Relaxed structures: MgSc2Zn

In MgSc2Zn, one Zn atom in 8 was replaced by Li or Ga. All runs used one cell of 32 atoms, in which the atoms and the lattice relaxed.

MgSc2Zn (Fm-3m), relaxed in PBEsol (VASP):
{"group": "Fm-3m", "cell": {"a": 6.838}, "sites": [["Mg", "4a", 0, 0, 0], ["Sc", "8c", 0.25, 0.25, 0.25], ["Zn", "4b", 0, 0, 0.5]]}

Li substituting for Zn in MgSc2Zn (Fm-3m), 1 in 8, relaxed in r2SCAN (VASP):
{"group": "Fm-3m", "cell": {"a": 13.87}, "sites": [["Li", "4b", 0, 0, 0.5], ["Mg", "8c", 0.25, 0.25, 0.25], ["Mg", "24e", 0, 0, 0.2523], ["Sc", "32f", 0.124, 0.124, 0.124], ["Sc", "32f", 0.1268, 0.1268, 0.3732], ["Zn", "4a", 0, 0, 0], ["Zn", "24d", 0, 0.25, 0.25]]}

Li substituting for Zn in MgSc2Zn (Fm-3m), 1 in 8, relaxed in PBEsol (VASP):
{"group": "Fm-3m", "cell": {"a": 13.725}, "sites": [["Li", "4b", 0, 0, 0.5], ["Mg", "8c", 0.25, 0.25, 0.25], ["Mg", "24e", 0, 0, 0.2521], ["Sc", "32f", 0.1241, 0.1241, 0.1241], ["Sc", "32f", 0.1269, 0.1269, 0.3731], ["Zn", "4a", 0, 0, 0], ["Zn", "24d", 0, 0.25, 0.25]]}

Ga substituting for Zn in MgSc2Zn (Fm-3m), 1 in 8, relaxed in r2SCAN (VASP):
{"group": "Fm-3m", "cell": {"a": 13.804}, "sites": [["Ga", "4b", 0, 0, 0.5], ["Mg", "8c", 0.25, 0.25, 0.25], ["Mg", "24e", 0, 0, 0.2493], ["Sc", "32f", 0.1252, 0.1252, 0.1252], ["Sc", "32f", 0.1252, 0.1252, 0.3748], ["Zn", "4a", 0, 0, 0], ["Zn", "24d", 0, 0.25, 0.25]]}

Ga substituting for Zn in MgSc2Zn (Fm-3m), 1 in 8, relaxed in PBEsol (VASP):
{"group": "Fm-3m", "cell": {"a": 13.667}, "sites": [["Ga", "4b", 0, 0, 0.5], ["Mg", "8c", 0.25, 0.25, 0.25], ["Mg", "24e", 0, 0, 0.2494], ["Sc", "32f", 0.1252, 0.1252, 0.3748], ["Sc", "32f", 0.1252, 0.1252, 0.1252], ["Zn", "4a", 0, 0, 0], ["Zn", "24d", 0, 0.25, 0.25]]}
